Relaxed structures: NiSi

In NiSi, one Ni atom in 16 was replaced by Fe, Co or Cu. All runs used one cell of 32 atoms, in which the atoms and the lattice relaxed.

Fe substituting for Ni in NiSi (P213), 1 in 16, relaxed in r2SCAN (VASP):
{"group": "R3", "cell": {"a": 12.607, "c": 7.704}, "sites": [["Fe", "3a", 0, 0, 0.3954], ["Ni", "9b", 0, 0.5006, 0.4001], ["Ni", "9b", 0.0483, 0.7002, 0.2011], ["Ni", "9b", 0.0489, 0.2023, 0.1995], ["Ni", "9b", 0.1312, 0.016, 0.8655], ["Ni", "9b", 0.1463, 0.448, 0.2026], ["Si", "3a", 0, 0, 0.0974], ["Si", "9b", 0.0179, 0.8854, 0.6287], ["Si", "9b", 0.0201, 0.3861, 0.6342], ["Si", "9b", 0.0328, 0.8154, 0.9681], ["Si", "9b", 0.167, 0.8314, 0.4311], ["Si", "9b", 0.1867, 0.7158, 0.9715]]}

Co substituting for Ni in NiSi (P213), 1 in 16, relaxed in r2SCAN (VASP):
{"group": "R3", "cell": {"a": 12.616, "c": 7.708}, "sites": [["Co", "3a", 0, 0, 0.897], ["Ni", "9b", 0.0002, 0.5004, 0.8996], ["Ni", "9b", 0.0489, 0.7002, 0.7011], ["Ni", "9b", 0.0492, 0.2013, 0.7001], ["Ni", "9b", 0.1317, 0.0157, 0.366], ["Ni", "9b", 0.1482, 0.449, 0.7014], ["Si", "3a", 0, 0, 0.5977], ["Si", "9b", 0.0183, 0.8854, 0.1303], ["Si", "9b", 0.0195, 0.3854, 0.1343], ["Si", "9b", 0.0323, 0.815, 0.4681], ["Si", "9b", 0.1671, 0.8321, 0.9307], ["Si", "9b", 0.1864, 0.7165, 0.47]]}

Co substituting for Ni in NiSi (P213), 1 in 16, relaxed in PBEsol (VASP):
{"group": "R3", "cell": {"a": 12.628, "c": 7.716}, "sites": [["Co", "3a", 0, 0, 0.8972], ["Ni", "9b", 0.0002, 0.5004, 0.8998], ["Ni", "9b", 0.0489, 0.7001, 0.701], ["Ni", "9b", 0.0494, 0.2012, 0.7001], ["Ni", "9b", 0.1319, 0.0158, 0.366], ["Ni", "9b", 0.1481, 0.4489, 0.7012], ["Si", "3a", 0, 0, 0.5973], ["Si", "9b", 0.0186, 0.8855, 0.1306], ["Si", "9b", 0.0197, 0.3855, 0.1344], ["Si", "9b", 0.0322, 0.8147, 0.4683], ["Si", "9b", 0.1671, 0.8322, 0.9302], ["Si", "9b", 0.1867, 0.7167, 0.4702]]}

Cu substituting for Ni in NiSi (P213), 1 in 16, relaxed in r2SCAN (VASP):
{"group": "R3", "cell": {"a": 12.654, "c": 7.779}, "sites": [["Cu", "3a", 0, 0, 0.4017], ["Ni", "9b", 0.0498, 0.1995, 0.2001], ["Ni", "9b", 0.0504, 0.7007, 0.1988], ["Ni", "9b", 0.1344, 0.0162, 0.8685], ["Ni", "9b", 0.154, 0.4527, 0.2], ["Ni", "9b", 0.1664, 0.334, 0.7309], ["Si", "3a", 0, 0, 0.094], ["Si", "9b", 0.0021, 0.5007, 0.0961], ["Si", "9b", 0.0177, 0.3829, 0.6344], ["Si", "9b", 0.0189, 0.8815, 0.6414], ["Si", "9b", 0.0325, 0.8143, 0.9669], ["Si", "9b", 0.1835, 0.7195, 0.9645]]}

Cu substituting for Ni in NiSi (P213), 1 in 16, relaxed in PBEsol (VASP):
{"group": "R3", "cell": {"a": 12.663, "c": 7.785}, "sites": [["Cu", "3a", 0, 0, 0.402], ["Ni", "9b", 0.0499, 0.1994, 0.1999], ["Ni", "9b", 0.0506, 0.7005, 0.1988], ["Ni", "9b", 0.1346, 0.0165, 0.8681], ["Ni", "9b", 0.1535, 0.4524, 0.1999], ["Ni", "9b", 0.1665, 0.334, 0.7315], ["Si", "3a", 0, 0, 0.0935], ["Si", "9b", 0.0021, 0.5007, 0.0957], ["Si", "9b", 0.0181, 0.3831, 0.6346], ["Si", "9b", 0.0192, 0.882, 0.641], ["Si", "9b", 0.0323, 0.814, 0.9672], ["Si", "9b", 0.1838, 0.7194, 0.9647]]}
